Crystal record: Na2HgSnSeTe3 (Cm)

Na2HgSnSeTe3 was derived from Ag2HgSnSeTe3 (Cm) by replacing Ag by Na.

Our DFT code relaxed the cell in PBEsol, with our DFT code's soft PAW datasets, plane waves to 420 eV, Gaussian smearing of 0.1 eV. That geometry also served for the hybrid HSE06 (VASP). A copy was also relaxed with the machine-learned potential SevenNet-0.

Computing times, on virtual CPUs of a shared AMD EPYC server
Method | k-points | One run
PBEsol (our DFT code) | 6×6×6 | 3.3 min on 1 CPU
r2SCAN (our DFT code) | 6×6×6 | 1.7 min on 1 CPU
HSE06 (VASP) | 4×4×3 | not given
HSEsol (our DFT code) | 6×6×6 | 1.8 min on 8 CPUs
SevenNet-0 | n/a | under 1 s on 1 CPU
One run is the wall time to compute the 8-atom cell from scratch, at fixed geometry with those k-points, plus any analysis of its bands, orbitals and charges, which differs between methods.

The cell's proportions changed by 37% as it relaxed. Spin-orbit coupling is left out of the properties listed below, though the crystal holds Hg and Te.

data_Na2HgSnSeTe3
_symmetry_space_group_name_H-M 'Cm'
_symmetry_Int_Tables_number 8
_cell_length_a 8.397
_cell_length_b 8.884
_cell_length_c 7.248
_cell_angle_alpha 90
_cell_angle_beta 108.92
_cell_angle_gamma 90
loop_
_atom_site_label
_atom_site_fract_x
_atom_site_fract_y
_atom_site_fract_z
Se1 0.1885 0 0.2285
Na1 0.4291 0.2578 0.0564
Sn1 0.0327 0 0.4816
Te1 0.7078 0 0.2032
Te2 0.0863 0.2492 0.716
Hg1 0.516 0 0.4692

Hg has 1 Se at 2.74 and 3 Te at 2.80 to 2.89 Å.

Method | Band gap (eV) | Formation energy (eV/atom) | Volume per atom (Å³) | Highest TO phonon at Γ (cm⁻¹)
PBEsol | 0.00 | −0.440 | 31.97 | 211
HSE06 | 0.71 | n/a | n/a | n/a
SevenNet-0 | n/a | −0.509 | 34.62 | 196

It has no band gap in PBEsol. AK13 in the program VASP disagrees on the band gap, giving 0.97 eV. Local-orbital rev-vdW-DF2 in the program CP2K has no result, as its relaxation didn't settle in 14 steps.

At 0 K, PBEsol finds no imaginary vibration at the zone centre, though r2SCAN in our DFT code finds almost no stiffness against one strain.